Relaxed structures: Mn2NiPdAl4

Biaxial strain was applied to Mn2NiPdAl4 in the (001) plane. Positive strain is tensile. Indices refer to the conventional cell of the ordered crystal (Pmmm). On the tetragonal axes of the simpler crystal in which Ni and Pd aren't told apart, (001) is of the type {100}. The atoms and the rest of the lattice relaxed, so that the only stress is the imposed one.

Mn2NiPdAl4 (Pmmm), spin-polarized, relaxed in PBEsol (VASP):
{"group": "Pmmm", "cell": {"a": 2.817, "b": 6.404, "c": 11.306}, "sites": [["Al", "2o", 0.5, 0.2658, 0], ["Al", "2p", 0.5, 0.2304, 0.5], ["Al", "4v", 0.5, 0.2526, 0.2426], ["Mn", "2q", 0, 0, 0.1189], ["Mn", "2q", 0, 0, 0.3656], ["Ni", "2r", 0, 0.5, 0.1242], ["Pd", "2r", 0, 0.5, 0.3752]]}

Mn2NiPdAl4 (Pmmm), +1.5% biaxial strain in the (001) plane, spin-polarized, relaxed in PBEsol (VASP):
{"group": "Pmmm", "cell": {"a": 2.859, "b": 6.5, "c": 11.166}, "sites": [["Al", "2o", 0.5, 0.2656, 0], ["Al", "2p", 0.5, 0.2342, 0.5], ["Al", "4v", 0.5, 0.2524, 0.2431], ["Mn", "2q", 0, 0, 0.1197], ["Mn", "2q", 0, 0, 0.3675], ["Ni", "2r", 0, 0.5, 0.1236], ["Pd", "2r", 0, 0.5, 0.374]]}

Mn2NiPdAl4 (Pmmm), +3% biaxial strain in the (001) plane, spin-polarized, relaxed in PBEsol (VASP):
{"group": "Pmmm", "cell": {"a": 2.901, "b": 6.596, "c": 11.048}, "sites": [["Al", "2o", 0.5, 0.2658, 0], ["Al", "2p", 0.5, 0.2372, 0.5], ["Al", "4v", 0.5, 0.2525, 0.2438], ["Mn", "2q", 0, 0, 0.1204], ["Mn", "2q", 0, 0, 0.3691], ["Ni", "2r", 0, 0.5, 0.1229], ["Pd", "2r", 0, 0.5, 0.373]]}

Mn2NiPdAl4 (Pmmm), +4.5% biaxial strain in the (001) plane, spin-polarized, relaxed in PBEsol (VASP):
{"group": "Pmmm", "cell": {"a": 2.944, "b": 6.692, "c": 10.948}, "sites": [["Al", "2o", 0.5, 0.2662, 0], ["Al", "2p", 0.5, 0.2393, 0.5], ["Al", "4v", 0.5, 0.253, 0.2443], ["Mn", "2q", 0, 0, 0.121], ["Mn", "2q", 0, 0, 0.3701], ["Ni", "2r", 0, 0.5, 0.1221], ["Pd", "2r", 0, 0.5, 0.3722]]}

Mn2NiPdAl4 (Pmmm), +4.5% biaxial strain in the (001) plane, other dimensions held, spin-polarized, relaxed in PBEsol (VASP):
{"group": "Pmmm", "cell": {"a": 2.944, "b": 6.692, "c": 11.306}, "sites": [["Al", "2o", 0.5, 0.2677, 0], ["Al", "2p", 0.5, 0.2394, 0.5], ["Al", "4v", 0.5, 0.255, 0.2436], ["Mn", "2q", 0, 0, 0.1206], ["Mn", "2q", 0, 0, 0.3691], ["Ni", "2r", 0, 0.5, 0.1228], ["Pd", "2r", 0, 0.5, 0.3732]]}
